Relaxed structures: Ta3Nb2C5

Biaxial strain was applied to Ta3Nb2C5 in the (0001) plane. Positive strain is tensile. Indices refer to the conventional cell of the ordered crystal (R-3m). On the cubic axes of the simpler crystal in which Nb and Ta aren't told apart, (0001) is of the type {111}. The atoms and the rest of the lattice relaxed, so that the only stress is the imposed one.

Ta3Nb2C5 (R-3m), relaxed in r2SCAN (VASP):
{"group": "R-3m", "cell": {"a": 3.17, "c": 38.838}, "sites": [["C", "3b", 0, 0, 0.5], ["C", "6c", 0, 0, 0.0989], ["C", "6c", 0, 0, 0.3002], ["Nb", "6c", 0, 0, 0.2001], ["Ta", "3a", 0, 0, 0], ["Ta", "6c", 0, 0, 0.3997]]}

Ta3Nb2C5 (R-3m), relaxed in PBE (SIESTA):
{"group": "R-3m", "cell": {"a": 3.169, "c": 38.814}, "sites": [["C", "3b", 0, 0, 0.5], ["C", "6c", 0, 0, 0.0994], ["C", "6c", 0, 0, 0.3], ["Nb", "6c", 0, 0, 0.1999], ["Ta", "3a", 0, 0, 0], ["Ta", "6c", 0, 0, 0.4]]}

Ta3Nb2C5 (R-3m), -1% biaxial strain in the (0001) plane, relaxed in PBEsol (VASP):
{"group": "R-3m", "cell": {"a": 3.112, "c": 38.775}, "sites": [["C", "3b", 0, 0, 0.5], ["C", "6c", 0, 0, 0.0997], ["C", "6c", 0, 0, 0.3], ["Nb", "6c", 0, 0, 0.1999], ["Ta", "3a", 0, 0, 0], ["Ta", "6c", 0, 0, 0.4]]}

Ta3Nb2C5 (R-3m), -1% biaxial strain in the (0001) plane, relaxed in r2SCAN (VASP):
{"group": "R-3m", "cell": {"a": 3.138, "c": 39.112}, "sites": [["C", "3b", 0, 0, 0.5], ["C", "6c", 0, 0, 0.0989], ["C", "6c", 0, 0, 0.3002], ["Nb", "6c", 0, 0, 0.2001], ["Ta", "3a", 0, 0, 0], ["Ta", "6c", 0, 0, 0.3997]]}

Ta3Nb2C5 (R-3m), -1% biaxial strain in the (0001) plane, relaxed in PBE (SIESTA):
{"group": "R-3m", "cell": {"a": 3.138, "c": 39.088}, "sites": [["C", "3b", 0, 0, 0.5], ["C", "6c", 0, 0, 0.0995], ["C", "6c", 0, 0, 0.3], ["Nb", "6c", 0, 0, 0.1999], ["Ta", "3a", 0, 0, 0], ["Ta", "6c", 0, 0, 0.4]]}

Ta3Nb2C5 (R-3m), -0.5% biaxial strain in the (0001) plane, relaxed in PBEsol (VASP):
{"group": "R-3m", "cell": {"a": 3.128, "c": 38.636}, "sites": [["C", "3b", 0, 0, 0.5], ["C", "6c", 0, 0, 0.0997], ["C", "6c", 0, 0, 0.3], ["Nb", "6c", 0, 0, 0.1999], ["Ta", "3a", 0, 0, 0], ["Ta", "6c", 0, 0, 0.4]]}

Ta3Nb2C5 (R-3m), -0.5% biaxial strain in the (0001) plane, relaxed in r2SCAN (VASP):
{"group": "R-3m", "cell": {"a": 3.154, "c": 38.977}, "sites": [["C", "3b", 0, 0, 0.5], ["C", "6c", 0, 0, 0.0989], ["C", "6c", 0, 0, 0.3002], ["Nb", "6c", 0, 0, 0.2001], ["Ta", "3a", 0, 0, 0], ["Ta", "6c", 0, 0, 0.3997]]}

Ta3Nb2C5 (R-3m), -0.5% biaxial strain in the (0001) plane, relaxed in PBE (SIESTA):
{"group": "R-3m", "cell": {"a": 3.153, "c": 38.951}, "sites": [["C", "3b", 0, 0, 0.5], ["C", "6c", 0, 0, 0.0994], ["C", "6c", 0, 0, 0.3], ["Nb", "6c", 0, 0, 0.1999], ["Ta", "3a", 0, 0, 0], ["Ta", "6c", 0, 0, 0.4]]}

Ta3Nb2C5 (R-3m), +0.5% biaxial strain in the (0001) plane, relaxed in PBEsol (VASP):
{"group": "R-3m", "cell": {"a": 3.159, "c": 38.356}, "sites": [["C", "3b", 0, 0, 0.5], ["C", "6c", 0, 0, 0.0996], ["C", "6c", 0, 0, 0.3], ["Nb", "6c", 0, 0, 0.1999], ["Ta", "3a", 0, 0, 0], ["Ta", "6c", 0, 0, 0.4]]}

Ta3Nb2C5 (R-3m), +0.5% biaxial strain in the (0001) plane, relaxed in r2SCAN (VASP):
{"group": "R-3m", "cell": {"a": 3.186, "c": 38.707}, "sites": [["C", "3b", 0, 0, 0.5], ["C", "6c", 0, 0, 0.0989], ["C", "6c", 0, 0, 0.3002], ["Nb", "6c", 0, 0, 0.2001], ["Ta", "3a", 0, 0, 0], ["Ta", "6c", 0, 0, 0.3997]]}

Ta3Nb2C5 (R-3m), +0.5% biaxial strain in the (0001) plane, relaxed in PBE (SIESTA):
{"group": "R-3m", "cell": {"a": 3.185, "c": 38.678}, "sites": [["C", "3b", 0, 0, 0.5], ["C", "6c", 0, 0, 0.0994], ["C", "6c", 0, 0, 0.3], ["Nb", "6c", 0, 0, 0.1999], ["Ta", "3a", 0, 0, 0], ["Ta", "6c", 0, 0, 0.4]]}

Ta3Nb2C5 (R-3m), +1% biaxial strain in the (0001) plane, relaxed in PBEsol (VASP):
{"group": "R-3m", "cell": {"a": 3.175, "c": 38.219}, "sites": [["C", "3b", 0, 0, 0.5], ["C", "6c", 0, 0, 0.0996], ["C", "6c", 0, 0, 0.3], ["Nb", "6c", 0, 0, 0.1999], ["Ta", "3a", 0, 0, 0], ["Ta", "6c", 0, 0, 0.4]]}

Ta3Nb2C5 (R-3m), +1% biaxial strain in the (0001) plane, relaxed in r2SCAN (VASP):
{"group": "R-3m", "cell": {"a": 3.201, "c": 38.569}, "sites": [["C", "3b", 0, 0, 0.5], ["C", "6c", 0, 0, 0.0989], ["C", "6c", 0, 0, 0.3002], ["Nb", "6c", 0, 0, 0.2001], ["Ta", "3a", 0, 0, 0], ["Ta", "6c", 0, 0, 0.3997]]}

Ta3Nb2C5 (R-3m), +1% biaxial strain in the (0001) plane, relaxed in PBE (SIESTA):
{"group": "R-3m", "cell": {"a": 3.201, "c": 38.538}, "sites": [["C", "3b", 0, 0, 0.5], ["C", "6c", 0, 0, 0.0994], ["C", "6c", 0, 0, 0.3], ["Nb", "6c", 0, 0, 0.1999], ["Ta", "3a", 0, 0, 0], ["Ta", "6c", 0, 0, 0.4]]}

Ta3Nb2C5 (R-3m), +1% biaxial strain in the (0001) plane, other dimensions held, relaxed in PBEsol (VASP):
{"group": "R-3m", "cell": {"a": 3.175, "c": 38.495}, "sites": [["C", "3b", 0, 0, 0.5], ["C", "6c", 0, 0, 0.0996], ["C", "6c", 0, 0, 0.3], ["Nb", "6c", 0, 0, 0.1999], ["Ta", "3a", 0, 0, 0], ["Ta", "6c", 0, 0, 0.4]]}

Ta3Nb2C5 (R-3m), +1% biaxial strain in the (0001) plane, other dimensions held, relaxed in r2SCAN (VASP):
{"group": "R-3m", "cell": {"a": 3.201, "c": 38.843}, "sites": [["C", "3b", 0, 0, 0.5], ["C", "6c", 0, 0, 0.0988], ["C", "6c", 0, 0, 0.3002], ["Nb", "6c", 0, 0, 0.2001], ["Ta", "3a", 0, 0, 0], ["Ta", "6c", 0, 0, 0.3997]]}

Ta3Nb2C5 (R-3m), +1% biaxial strain in the (0001) plane, other dimensions held, relaxed in PBE (SIESTA):
{"group": "R-3m", "cell": {"a": 3.201, "c": 38.814}, "sites": [["C", "3b", 0, 0, 0.5], ["C", "6c", 0, 0, 0.0994], ["C", "6c", 0, 0, 0.3], ["Nb", "6c", 0, 0, 0.1999], ["Ta", "3a", 0, 0, 0], ["Ta", "6c", 0, 0, 0.4]]}
